Relaxed structures: Ir5Rh4

Films of Ir5Rh4 with (001) faces were cut to different thicknesses. Each has the bulk's composition, and bare surfaces. The in-plane lattice was held at the bulk's, and all atoms relaxed.

The (001) surface of Ir5Rh4 (I4/mmm), 3.8 Å film, relaxed in r2SCAN:
18
Lattice="8.1071 0 0 0 8.1071 0 0 0 14.9048" pbc="T T F"
Rh 1.499 1.499 6.372
Rh 6.608 1.499 6.372
Rh 1.499 6.608 6.372
Rh 6.608 6.608 6.372
Ir 4.054 1.471 6.723
Ir 1.471 4.054 6.723
Ir 6.636 4.054 6.723
Ir 4.054 6.636 6.723
Ir 4.054 4.054 6.95
Ir 0 0 7.955
Ir 2.582 0 8.182
Ir 5.525 0 8.182
Ir 0 2.582 8.182
Ir 0 5.525 8.182
Rh 2.555 2.555 8.532
Rh 5.553 2.555 8.532
Rh 2.555 5.553 8.532
Rh 5.553 5.553 8.532

The (001) surface of Ir5Rh4 (I4/mmm), 3.8 Å film, relaxed in PBEsol:
18
Lattice="8.0717 0 0 0 8.0717 0 0 0 14.9048" pbc="T T F"
Rh 1.426 1.426 6.454
Rh 6.646 1.426 6.454
Rh 1.426 6.646 6.454
Rh 6.646 6.646 6.454
Ir 4.036 1.419 6.674
Ir 1.419 4.036 6.674
Ir 6.653 4.036 6.674
Ir 4.036 6.653 6.674
Ir 4.036 4.036 6.79
Ir 0 0 8.115
Ir 2.617 0 8.231
Ir 5.455 0 8.231
Ir 0 2.617 8.231
Ir 0 5.455 8.231
Rh 2.61 2.61 8.451
Rh 5.462 2.61 8.451
Rh 2.61 5.462 8.451
Rh 5.462 5.462 8.451

The (001) surface of Ir5Rh4 (I4/mmm), 5.7 Å film, relaxed in r2SCAN:
27
Lattice="8.1071 0 0 0 8.1071 0 0 0 16.8095" pbc="T T F"
Ir 4.054 1.347 6.602
Rh 1.373 1.373 6.552
Rh 6.735 1.373 6.552
Ir 1.347 4.054 6.602
Ir 4.054 4.054 6.588
Ir 6.76 4.054 6.602
Rh 1.373 6.735 6.552
Rh 6.735 6.735 6.552
Ir 4.054 6.76 6.602
Ir 0 0 8.405
Ir 2.668 0 8.405
Ir 5.439 0 8.405
Ir 0 2.668 8.405
Rh 2.692 2.692 8.405
Rh 5.415 2.692 8.405
Ir 0 5.439 8.405
Rh 2.692 5.415 8.405
Rh 5.415 5.415 8.405
Ir 4.054 1.347 10.208
Ir 1.347 4.054 10.208
Ir 4.054 4.054 10.221
Ir 6.76 4.054 10.208
Ir 4.054 6.76 10.208
Rh 1.373 1.373 10.257
Rh 6.735 1.373 10.257
Rh 1.373 6.735 10.257
Rh 6.735 6.735 10.257

The (001) surface of Ir5Rh4 (I4/mmm), 5.7 Å film, relaxed in PBEsol:
27
Lattice="8.0717 0 0 0 8.0717 0 0 0 16.8095" pbc="T T F"
Ir 4.036 1.344 6.603
Rh 1.365 1.365 6.562
Rh 6.707 1.365 6.562
Ir 1.344 4.036 6.603
Ir 4.036 4.036 6.594
Ir 6.728 4.036 6.603
Rh 1.365 6.707 6.562
Ir 4.036 6.728 6.603
Rh 6.707 6.707 6.562
Ir 0 0 8.405
Ir 2.661 0 8.405
Ir 5.41 0 8.405
Ir 0 2.661 8.405
Rh 2.681 2.681 8.405
Rh 5.391 2.681 8.405
Ir 0 5.41 8.405
Rh 2.681 5.391 8.405
Rh 5.391 5.391 8.405
Ir 4.036 1.344 10.206
Rh 1.365 1.365 10.247
Rh 6.707 1.365 10.247
Ir 1.344 4.036 10.206
Ir 4.036 4.036 10.215
Ir 6.728 4.036 10.206
Rh 1.365 6.707 10.247
Ir 4.036 6.728 10.206
Rh 6.707 6.707 10.247

The (001) surface of Ir5Rh4 (I4/mmm), 7.6 Å film, relaxed in r2SCAN:
36
Lattice="8.1071 0 0 0 8.1071 0 0 0 18.7143" pbc="T T F"
Rh 1.385 1.385 6.542
Rh 6.723 1.385 6.542
Rh 1.385 6.723 6.542
Rh 6.723 6.723 6.542
Ir 4.054 1.375 6.581
Ir 1.375 4.054 6.581
Ir 4.054 4.054 6.581
Ir 6.732 4.054 6.581
Ir 4.054 6.732 6.581
Ir 0 0 8.332
Ir 2.712 0 8.361
Ir 5.395 0 8.361
Ir 0 2.712 8.361
Rh 2.702 2.702 8.419
Rh 5.405 2.702 8.419
Ir 0 5.395 8.361
Rh 2.702 5.405 8.419
Rh 5.405 5.405 8.419
Rh 1.352 1.352 10.295
Rh 6.756 1.352 10.295
Rh 1.352 6.756 10.295
Rh 6.756 6.756 10.295
Ir 4.054 1.341 10.353
Ir 1.341 4.054 10.353
Ir 4.054 4.054 10.382
Ir 6.766 4.054 10.353
Ir 4.054 6.766 10.353
Ir 0 0 12.133
Ir 2.679 0 12.133
Ir 5.428 0 12.133
Ir 0 2.679 12.133
Ir 0 5.428 12.133
Rh 2.669 2.669 12.172
Rh 5.438 2.669 12.172
Rh 2.669 5.438 12.172
Rh 5.438 5.438 12.172

The (001) surface of Ir5Rh4 (I4/mmm), 7.6 Å film, relaxed in PBEsol:
36
Lattice="8.0717 0 0 0 8.0717 0 0 0 18.7143" pbc="T T F"
Rh 1.375 1.375 6.556
Ir 4.036 1.366 6.588
Rh 6.697 1.375 6.556
Ir 1.366 4.036 6.588
Ir 4.036 4.036 6.592
Ir 6.706 4.036 6.588
Rh 1.375 6.697 6.556
Ir 4.036 6.706 6.588
Rh 6.697 6.697 6.556
Ir 0 0 8.341
Ir 2.699 0 8.37
Ir 5.373 0 8.37
Ir 0 2.699 8.37
Rh 2.69 2.69 8.419
Rh 5.381 2.69 8.419
Ir 0 5.373 8.37
Rh 2.69 5.381 8.419
Rh 5.381 5.381 8.419
Rh 1.345 1.345 10.295
Ir 4.036 1.337 10.344
Rh 6.726 1.345 10.295
Ir 1.337 4.036 10.344
Ir 6.735 4.036 10.344
Rh 1.345 6.726 10.295
Ir 4.036 6.735 10.344
Rh 6.726 6.726 10.295
Ir 4.036 4.036 10.373
Ir 0 0 12.123
Ir 2.67 0 12.126
Ir 5.402 0 12.126
Ir 0 2.67 12.126
Ir 0 5.402 12.126
Rh 2.661 2.661 12.158
Rh 5.411 2.661 12.158
Rh 2.661 5.411 12.158
Rh 5.411 5.411 12.158
